Orthorhombic GaAlNBi from first principles

GaAlNBi was derived from GaAlNSb (Pmn21; itself made from GaN by substitution) by replacing Sb by Bi.

Method
r2SCAN+D3(BJ): meta-GGA DFT (VASP), gave the structure
HLE17: meta-GGA DFT (VASP), at the r2SCAN+D3(BJ) geometry

Computing times, on virtual CPUs of a shared Intel Xeon server
Method | k-points | One run
r2SCAN+D3(BJ) (VASP) | 12×5×7 | 2.8 min on 4 CPUs
r2SCAN (VASP) | 12×5×7 | 7.9 min on 2 CPUs
HLE17 (VASP) | 12×5×7 | 11 min on 2 CPUs
HSE06+D3(BJ) (VASP) | 7×3×4 | 22 min on 16 CPUs
One run is the wall time to compute the 8-atom cell from scratch, at fixed geometry with those k-points, plus any analysis of its bands, orbitals and charges, which differs between methods.

A machine-learned potential finds that this structure, once disturbed, distorts and gains at least 8 meV per atom. Optical values are for the mean permittivity over polarisations, from direct transitions, broadened by 0.1 eV or more, and lack excitons, local fields and phonons. They have a k-mesh of their own (20×8×12), which can leave them a few per cent off. Free electrons have Gaussian fillings of 0.2 eV here, and an assumed damping of 0.1 eV. In tests on known metals, the reflectance of orange or red light was typically 5 points off, but up to 30 in coloured ones such as copper and gold. In tests on known crystals, the index and extinction at 193 nm were typically 0.1 off, and at times 0.6. HLE17 is the meta-GGA TPSS with its exchange raised by a quarter and its correlation halved, for band gaps. The density of states is a broadened average over interpolated bands, and can be 20% or more from the value at the Fermi level itself.

Structure
The crystal is orthorhombic (Pmn21). Its primitive cell in extended XYZ format, in Å:
8
Lattice="3.1914 0 0 0 9.4279 0 0 0 5.2491" pbc="T T T"
N 1.596 5.099 0.64
N 0 4.329 3.265
Al 1.596 6.945 0.321
Al 0 2.483 2.945
Ga 1.596 5.24 2.622
Ga 0 4.188 5.246
Bi 1.596 8.027 2.978
Bi 0 1.4 0.354

Properties
Property | r2SCAN+D3(BJ) | HLE17
Formation energy (eV/atom) | −0.183 | n/a
Volume per atom (Å³) | 19.74 | n/a
Reflectance at 589 nm (%) | 48.6 | 44.6
Refractive index at 589 nm | 2.09 | 1.87
Extinction coefficient at 193 nm | 1.86 | 1.72
Density of states at E_F (states/eV per atom) | 0.28 | 0.29

It has no band gap in r2SCAN+D3(BJ), and the states at the Fermi level are mainly Bi p and Al p.